Relaxed structures: Cr2Ag2SbS6

Films of Cr2Ag2SbS6 with (010) faces were cut to different thicknesses. Each has the bulk's composition, and bare surfaces. Indices refer to the conventional cell of the ordered crystal (C2/m). The in-plane lattice was held at the bulk's, and all atoms relaxed.

The (010) surface of Cr2Ag2SbS6 (C2/m), 5.4 Å film, spin-polarized, relaxed in HSE06:
11
Lattice="7.6411 -0.0163 0 -1.753 6.0454 0 0 0 16.9282" pbc="T T F"
S 4.524 2.148 6.521
S 1.364 3.881 6.521
Ag -0.877 3.023 6.772
Cr 3.821 -0.008 6.915
S 2.241 0.539 8.464
Sb 2.944 3.015 8.464
S 3.647 5.49 8.464
Cr 3.821 -0.008 10.013
Ag -0.877 3.023 10.156
S 4.524 2.148 10.407
S 1.364 3.881 10.407

The (010) surface of Cr2Ag2SbS6 (C2/m), 5.4 Å film, spin-polarized, relaxed in PBEsol:
11
Lattice="7.4812 0.0001 0 -1.7038 5.9976 0 0 0 16.9282" pbc="T T F"
S 4.48 2.092 6.554
S 1.298 3.906 6.554
Cr 3.741 0 6.96
Ag -0.852 2.999 6.96
S 2.177 0.54 8.464
Sb 2.889 2.999 8.464
S 3.6 5.458 8.464
Cr 3.741 0 9.968
Ag -0.852 2.999 9.968
S 4.48 2.092 10.374
S 1.298 3.906 10.374

The (010) surface of Cr2Ag2SbS6 (C2/m), 5.4 Å film, spin-polarized, relaxed in r2SCAN:
11
Lattice="7.5758 0.0342 0 -1.6981 6.061 0 0 0 16.9282" pbc="T T F"
S 4.531 2.154 6.523
S 1.346 3.941 6.523
Cr 3.788 0.017 6.924
Ag -0.849 3.031 6.922
S 2.212 0.569 8.464
Sb 2.939 3.048 8.464
S 3.666 5.526 8.464
Cr 3.788 0.017 10.004
Ag -0.849 3.031 10.006
S 4.531 2.154 10.406
S 1.346 3.941 10.406

The (010) surface of Cr2Ag2SbS6 (C2/m), 10.7 Å film, spin-polarized, relaxed in HSE06:
22
Lattice="7.6411 -0.0163 0 -1.753 6.0454 0 0 0 22.2961" pbc="T T F"
S 4.544 2.134 6.478
S 1.344 3.895 6.478
Ag -0.877 3.023 6.761
Cr 3.821 -0.008 6.973
Sb 2.944 3.015 8.279
S 2.253 0.538 8.485
S 3.635 5.491 8.485
Cr 3.821 -0.008 10.25
S 4.498 2.299 10.355
Ag -0.877 3.023 10.369
S 1.391 3.73 10.355
Ag 0 0 11.928
S 2.267 0.707 11.941
S 3.621 5.322 11.941
Cr 2.944 3.015 12.046
S 4.511 2.468 13.812
S 1.377 3.561 13.812
Sb 3.821 -0.008 14.017
Cr 2.944 3.015 15.323
Ag 0 0 15.535
S 2.221 0.872 15.818
S 3.667 5.157 15.818

The (010) surface of Cr2Ag2SbS6 (C2/m), 10.7 Å film, spin-polarized, relaxed in PBEsol:
22
Lattice="7.4812 0.0001 0 -1.7038 5.9976 0 0 0 22.2961" pbc="T T F"
S 4.506 2.065 6.536
S 1.272 3.933 6.536
Ag -0.852 2.999 6.999
Cr 3.741 0 7.07
Sb 2.889 2.999 8.319
S 2.196 0.513 8.546
S 3.581 5.485 8.546
Cr 3.741 0 10.258
Ag -0.852 2.999 10.298
S 4.42 2.258 10.397
S 1.358 3.74 10.397
S 2.21 0.741 11.9
S 3.568 5.256 11.9
Ag 0 0 11.998
Cr 2.889 2.999 12.038
S 4.433 2.486 13.75
S 1.344 3.511 13.75
Sb 3.741 0 13.977
Cr 2.889 2.999 15.227
Ag 0 0 15.297
S 2.124 0.934 15.76
S 3.654 5.064 15.76

The (010) surface of Cr2Ag2SbS6 (C2/m), 10.7 Å film, spin-polarized, relaxed in r2SCAN:
22
Lattice="7.5758 0.0342 0 -1.6981 6.061 0 0 0 22.2961" pbc="T T F"
S 4.555 2.135 6.491
S 1.323 3.96 6.491
Ag -0.849 3.031 6.931
Cr 3.788 0.017 6.997
Sb 2.939 3.048 8.277
S 2.219 0.564 8.493
S 3.659 5.531 8.493
Cr 3.788 0.017 10.251
Ag -0.849 3.031 10.327
S 4.489 2.313 10.365
S 1.389 3.782 10.365
S 2.238 0.752 11.931
S 3.64 5.343 11.931
Ag 0 0 11.969
Cr 2.939 3.048 12.045
S 4.508 2.501 13.804
S 1.37 3.594 13.804
Sb 3.788 0.017 14.019
Cr 2.939 3.048 15.3
Ag 0 0 15.365
S 2.172 0.93 15.806
S 3.706 5.166 15.806

The (010) surface of Cr2Ag2SbS6 (C2/m), 16.1 Å film, spin-polarized, relaxed in HSE06:
33
Lattice="7.6411 -0.0163 0 -1.753 6.0454 0 0 0 27.6641" pbc="T T F"
S 4.543 2.135 6.444
S 1.345 3.894 6.444
Ag -0.877 3.023 6.725
Cr 3.821 -0.008 6.929
Sb 2.944 3.015 8.255
S 2.253 0.537 8.443
S 3.635 5.493 8.443
Cr 3.821 -0.008 10.192
S 4.497 2.298 10.325
Ag -0.877 3.023 10.315
S 1.391 3.731 10.325
Ag 0 0 11.907
S 2.255 0.714 11.885
S 3.633 5.315 11.885
Cr 2.944 3.015 12.067
Sb 3.821 -0.008 13.832
S 4.467 2.486 13.832
S 1.421 3.543 13.832
Cr 2.944 3.015 15.597
Ag 0 0 15.757
S 2.255 0.714 15.779
S 3.633 5.315 15.779
S 4.497 2.298 17.34
Ag -0.877 3.023 17.349
S 1.391 3.731 17.34
Cr 3.821 -0.008 17.473
S 2.253 0.537 19.221
S 3.635 5.493 19.221
Sb 2.944 3.015 19.409
Cr 3.821 -0.008 20.735
Ag -0.877 3.023 20.939
S 4.543 2.135 21.22
S 1.345 3.894 21.22

The (010) surface of Cr2Ag2SbS6 (C2/m), 16.1 Å film, spin-polarized, relaxed in PBEsol:
33
Lattice="7.4812 0.0001 0 -1.7038 5.9976 0 0 0 27.6641" pbc="T T F"
S 4.505 2.067 6.539
S 1.272 3.93 6.539
Ag -0.852 2.999 7.005
Cr 3.741 0 7.058
Sb 2.889 2.999 8.332
S 2.196 0.512 8.536
S 3.581 5.486 8.536
Cr 3.741 0 10.237
Ag -0.852 2.999 10.287
S 4.421 2.257 10.406
S 1.357 3.741 10.406
Ag 0 0 11.882
S 2.197 0.754 11.872
S 3.58 5.243 11.872
Cr 2.889 2.999 12.101
Sb 3.741 0 13.832
S 4.385 2.509 13.832
S 1.392 3.489 13.832
Cr 2.889 2.999 15.563
Ag 0 0 15.783
S 2.197 0.754 15.792
S 3.58 5.243 15.792
S 4.421 2.257 17.258
S 1.357 3.741 17.258
Cr 3.741 0 17.427
Ag -0.852 2.999 17.377
S 2.196 0.512 19.128
S 3.581 5.486 19.128
Sb 2.889 2.999 19.333
Cr 3.741 0 20.606
Ag -0.852 2.999 20.659
S 4.505 2.067 21.125
S 1.272 3.93 21.125

The (010) surface of Cr2Ag2SbS6 (C2/m), 16.1 Å film, spin-polarized, relaxed in r2SCAN:
33
Lattice="7.5758 0.0342 0 -1.6981 6.061 0 0 0 27.6641" pbc="T T F"
S 4.554 2.136 6.46
S 1.323 3.959 6.46
Ag -0.849 3.031 6.901
Cr 3.788 0.017 6.955
Sb 2.939 3.048 8.258
S 2.219 0.562 8.454
S 3.659 5.533 8.454
Cr 3.788 0.017 10.195
S 4.49 2.312 10.339
Ag -0.849 3.031 10.273
S 1.388 3.784 10.339
Ag 0 0 11.885
S 2.226 0.761 11.877
S 3.652 5.334 11.877
Cr 2.939 3.048 12.074
Sb 3.788 0.017 13.832
S 4.464 2.521 13.832
S 1.414 3.574 13.832
Cr 2.939 3.048 15.59
Ag 0 0 15.779
S 2.226 0.761 15.787
S 3.652 5.334 15.787
S 4.49 2.312 17.325
S 1.388 3.784 17.325
Ag -0.849 3.031 17.391
Cr 3.788 0.017 17.469
S 2.219 0.562 19.21
S 3.659 5.533 19.21
Sb 2.939 3.048 19.406
Cr 3.788 0.017 20.71
Ag -0.849 3.031 20.763
S 4.554 2.136 21.204
S 1.323 3.959 21.204
